Relaxed structures: Sc3Ni4Zn2

In Sc3Ni4Zn2, every Sc atom was replaced by Y, Zr or Hf. Each began in the structure of Sc3Ni4Zn2, and the atoms and the lattice relaxed within its symmetry.

Y3Ni4Zn2 (C2/m), unstable to distortion according to a learned potential, relaxed in PBEsol:
{"group": "C2/m", "cell": {"a": 8.078, "b": 4.587, "c": 8.157, "beta": 98.56}, "sites": [["Ni", "4i", 0.0536, 0, 0.3664], ["Ni", "4i", 0.183, 0.5, 0.098], ["Y", "2a", 0, 0, 0], ["Y", "4i", 0.1283, 0.5, 0.7432], ["Zn", "4i", 0.2253, 0.5, 0.4012]]}

Y3Ni4Zn2 (C2/m), unstable to distortion according to a learned potential, relaxed in r2SCAN+rVV10:
{"group": "C2/m", "cell": {"a": 8.137, "b": 4.6, "c": 8.193, "beta": 98.7}, "sites": [["Ni", "4i", 0.0548, 0, 0.3686], ["Ni", "4i", 0.1836, 0.5, 0.0996], ["Y", "2a", 0, 0, 0], ["Y", "4i", 0.1277, 0.5, 0.7422], ["Zn", "4i", 0.2256, 0.5, 0.401]]}

Y3Ni4Zn2 (C2/m), unstable to distortion according to a learned potential, relaxed in HSE06:
{"group": "C2/m", "cell": {"a": 8.119, "b": 4.685, "c": 8.273, "beta": 99.14}, "sites": [["Ni", "4i", 0.0528, 0, 0.3592], ["Ni", "4i", 0.1811, 0.5, 0.1006], ["Y", "2a", 0, 0, 0], ["Y", "4i", 0.1271, 0.5, 0.7445], ["Zn", "4i", 0.2317, 0.5, 0.4033]]}

Zr3Ni4Zn2 (C2/m), unstable to distortion according to a learned potential, relaxed in PBEsol:
{"group": "C2/m", "cell": {"a": 7.826, "b": 4.419, "c": 7.864, "beta": 100.64}, "sites": [["Ni", "4i", 0.0473, 0, 0.3415], ["Ni", "4i", 0.1901, 0.5, 0.0782], ["Zn", "4i", 0.2304, 0.5, 0.4015], ["Zr", "2a", 0, 0, 0], ["Zr", "4i", 0.1261, 0.5, 0.7408]]}

Zr3Ni4Zn2 (C2/m), unstable to distortion according to a learned potential, relaxed in r2SCAN+rVV10:
{"group": "C2/m", "cell": {"a": 7.946, "b": 4.407, "c": 7.897, "beta": 102.28}, "sites": [["Ni", "4i", 0.0451, 0, 0.3425], ["Ni", "4i", 0.2002, 0.5, 0.0802], ["Zn", "4i", 0.2299, 0.5, 0.4014], ["Zr", "2a", 0, 0, 0], ["Zr", "4i", 0.1271, 0.5, 0.7388]]}

Zr3Ni4Zn2 (C2/m), unstable to distortion according to a learned potential, relaxed in HSE06:
{"group": "C2/m", "cell": {"a": 8.06, "b": 4.424, "c": 7.978, "beta": 104.07}, "sites": [["Ni", "4i", 0.0441, 0, 0.3358], ["Ni", "4i", 0.2124, 0.5, 0.0785], ["Zn", "4i", 0.2342, 0.5, 0.4007], ["Zr", "2a", 0, 0, 0], ["Zr", "4i", 0.1274, 0.5, 0.7396]]}

Hf3Ni4Zn2 (C2/m), relaxed in PBEsol:
{"group": "C2/m", "cell": {"a": 7.719, "b": 4.393, "c": 7.847, "beta": 99.81}, "sites": [["Hf", "2a", 0, 0, 0], ["Hf", "4i", 0.1292, 0.5, 0.7468], ["Ni", "4i", 0.0457, 0, 0.3383], ["Ni", "4i", 0.1874, 0.5, 0.083], ["Zn", "4i", 0.228, 0.5, 0.4051]]}

Hf3Ni4Zn2 (C2/m), relaxed in r2SCAN+rVV10:
{"group": "C2/m", "cell": {"a": 7.764, "b": 4.391, "c": 7.855, "beta": 100.48}, "sites": [["Hf", "2a", 0, 0, 0], ["Hf", "4i", 0.1289, 0.5, 0.7458], ["Ni", "4i", 0.0452, 0, 0.338], ["Ni", "4i", 0.191, 0.5, 0.0842], ["Zn", "4i", 0.2289, 0.5, 0.4054]]}

Hf3Ni4Zn2 (C2/m), relaxed in HSE06:
{"group": "C2/m", "cell": {"a": 7.908, "b": 4.416, "c": 7.97, "beta": 102.69}, "sites": [["Hf", "2a", 0, 0, 0], ["Hf", "4i", 0.1289, 0.5, 0.7458], ["Ni", "4i", 0.0448, 0, 0.3322], ["Ni", "4i", 0.2048, 0.5, 0.082], ["Zn", "4i", 0.2346, 0.5, 0.4042]]}

Y3Ni4Zn2 (C2/m), held on the lattice of Sc3Ni4Zn2, relaxed in r2SCAN:
{"group": "C2/m", "cell": {"a": 7.58, "b": 4.421, "c": 7.946, "beta": 98.28}, "sites": [["Ni", "4i", 0.0461, 0, 0.3627], ["Ni", "4i", 0.1803, 0.5, 0.1036], ["Y", "2a", 0, 0, 0], ["Y", "4i", 0.1329, 0.5, 0.747], ["Zn", "4i", 0.2209, 0.5, 0.4083]]}

Y3Ni4Zn2 (C2/m), held on the lattice of Sc3Ni4Zn2, relaxed in PBEsol:
{"group": "C2/m", "cell": {"a": 7.524, "b": 4.387, "c": 7.891, "beta": 97.72}, "sites": [["Ni", "4i", 0.0453, 0, 0.3616], ["Ni", "4i", 0.1799, 0.5, 0.1025], ["Y", "2a", 0, 0, 0], ["Y", "4i", 0.1338, 0.5, 0.7483], ["Zn", "4i", 0.219, 0.5, 0.4089]]}

Y3Ni4Zn2 (C2/m), held on the lattice of Sc3Ni4Zn2, relaxed in r2SCAN+rVV10:
{"group": "C2/m", "cell": {"a": 7.55, "b": 4.403, "c": 7.915, "beta": 98.1}, "sites": [["Ni", "4i", 0.0456, 0, 0.3626], ["Ni", "4i", 0.1802, 0.5, 0.1038], ["Y", "2a", 0, 0, 0], ["Y", "4i", 0.1333, 0.5, 0.7474], ["Zn", "4i", 0.22, 0.5, 0.4088]]}

Y3Ni4Zn2 (C2/m), held on the lattice of Sc3Ni4Zn2, relaxed in HSE06:
{"group": "C2/m", "cell": {"a": 7.55, "b": 4.468, "c": 8.047, "beta": 99.25}, "sites": [["Ni", "4i", 0.0424, 0, 0.3567], ["Ni", "4i", 0.179, 0.5, 0.1051], ["Y", "2a", 0, 0, 0], ["Y", "4i", 0.1337, 0.5, 0.7484], ["Zn", "4i", 0.2236, 0.5, 0.4107]]}
